Computed properties of LuZr4 (I4/m)

LuZr4 was derived from ScZr4 (I4/m) by replacing Sc by Lu.

How was it computed?
Structure relaxed by r2SCAN in our DFT code. Relaxed separately: PBEsol (our DFT code).

Computing times, on virtual CPUs of a shared AMD EPYC server
Method | k-points | One run
r2SCAN (our DFT code) | 9×9×9 | 82 s on 1 CPU
PBEsol (our DFT code) | 9×9×9 | 39 s on 1 CPU
r2SCAN+SOC (our DFT code) | 9×9×9 | 64 s on 2 CPUs
TM (VASP) | 9×9×9 | not given
HSE06 (our DFT code) | 7×7×7 | 33 s on 6 CPUs
HSEsol (our DFT code) | 7×7×7 | 42 s on 4 CPUs
One run is the wall time to compute the 5-atom cell from scratch, at fixed geometry with those k-points, plus any analysis of its bands, orbitals and charges, which differs between methods.

The plasma energy is the unscreened one, from the bands' slopes on the Fermi surface, which was sampled on a fine grid of its own, and not on the k-mesh. It is not the plasmon's energy, which is shifted by transitions between bands. Among metals that have been measured, Drude fits to optical data mostly come within 10% of such values for simple and noble metals. They are up to about 40% lower for transition metals and their compounds, and lower still for strongly correlated ones. The mean over directions is a root mean square. The resistivity is only the part that phonons cause in a perfect, ordered crystal, by the Boltzmann equation with harmonic phonons and no thermal expansion. In tests, half of 74 compounds measured 1.1 to 2 times r2SCAN's value, or 1.2 to 2.1 times PBEsol's, in part from their defects. A quarter measured more, carbides often several times as much, and a few about a third less than was computed. With a mean free path under about 3 nm a real metal's resistivity begins to saturate. That is left out, and may be why PBEsol puts titanium's and vanadium's about 25% high. Vanadium's is 60% high in r2SCAN, which makes its coupling too strong. The mean over directions is the inverse of the mean conductivity, and is near a polycrystal's value.

What does the calculation predict?
Formation energy (eV/atom): r2SCAN gives 0.080, PBEsol gives 0.059
Volume per atom (Å³): r2SCAN gives 24.16, PBEsol gives 22.98
Resistivity from phonons at 300 K (mean over directions), in μΩ cm: PBEsol gives 56.7
Drude plasma energy (mean over directions), in eV: r2SCAN gives 4.49, PBEsol gives 4.80

It has no band gap in r2SCAN, and the states at the Fermi level are mainly Zr d. It has none in HSE06 or HSEsol either.

What is known of its stability?
At 0 K, r2SCAN finds no imaginary vibration in a supercell of 320 atoms. In r2SCAN it is unstable against its elements.

Where are the atoms?
The crystal is tetragonal (I4/m). Its primitive cell in JSON:
{"lattice_angstrom": [[-3.6414, 3.6414, 2.2777], [3.6414, -3.6414, 2.2777], [3.6414, 3.6414, -2.2777]], "species": ["Lu", "Zr", "Zr", "Zr", "Zr"], "fractional": [[0.0, 0.0, 0.0], [0.1957, 0.4022, 0.5979], [0.8043, 0.5978, 0.4021], [0.5978, 0.1957, 0.7935], [0.4022, 0.8043, 0.2065]]}